Computed properties of Zr6IrCo (I4/mmm)

Zr6IrCo was derived from Ti6IrCo (I4/mmm) by replacing Ti by Zr.

VASP relaxed the cell in r2SCAN, with PBE PAW potentials (Co, Zr_sv, Ir), a 500 eV cutoff, Gaussian smearing of 0.1 eV. A copy was also relaxed with PBEsol (VASP) and the machine-learned potential MACE-MPA-0.

Computing times, on virtual CPUs of a shared AMD EPYC server
Method | k-points | One run
r2SCAN (VASP) | 9×9×9 | not given
PBEsol (VASP) | 9×9×9 | not given
MACE-MPA-0 | n/a | under 1 s on 1 CPU
PBEsol+DMFT (w2dynamics) | 8×8×8 | 9.4 min on 8 CPUs
One run is the wall time to compute the 8-atom cell from scratch, at fixed geometry with those k-points, plus any analysis of its bands, orbitals and charges, which differs between methods. DMFT's k-points and times are for primitive cells, which can have fewer atoms, and one run covers its bands and all the iterations of its loop.

r2SCAN tends to overstate a metal's moments. The density of states is a broadened average over interpolated bands, and can be 20% or more from the value at the Fermi level itself. The spins were started parallel, and another order may lie lower.

data_Zr6IrCo
_symmetry_space_group_name_H-M 'I4/mmm'
_symmetry_Int_Tables_number 139
_cell_length_a 4.629
_cell_length_b 4.629
_cell_length_c 15.022
_cell_angle_alpha 90
_cell_angle_beta 90
_cell_angle_gamma 90
loop_
_atom_site_label
_atom_site_fract_x
_atom_site_fract_y
_atom_site_fract_z
Zr1 0 0 0.2492
Zr2 0 0.5 0.108
Co1 0 0 0
Ir1 0 0 0.5

Property | r2SCAN | PBEsol | MACE-MPA-0
Formation energy (eV/atom) | −0.346 | −0.310 | −0.282
Spin moment per atom (μB) | 0.17 | 0.12 | n/a
Volume per atom (Å³) | 20.12 | 19.27 | 20.15
Bulk modulus (GPa) | n/a | n/a | 121
Density of states at E_F (states/eV per atom) | 0.72 | 0.91 | n/a

It has no band gap in r2SCAN, and the states at the Fermi level are mainly Zr d. Dynamical mean-field theory (PBEsol+DMFT in w2dynamics; U = 7.3 eV and J = 0.88 eV on Co d) describes the paramagnet at 600 K. Such results depend on U and J. The paramagnet is a metal whose quasiparticles are damped, so its mass enhancement is rough. It has a mass enhancement of 1.8 and unscreened d moments of up to 1.0 μB.

At 0 K, MACE-MPA-0 finds no imaginary vibration in a supercell of 64 atoms.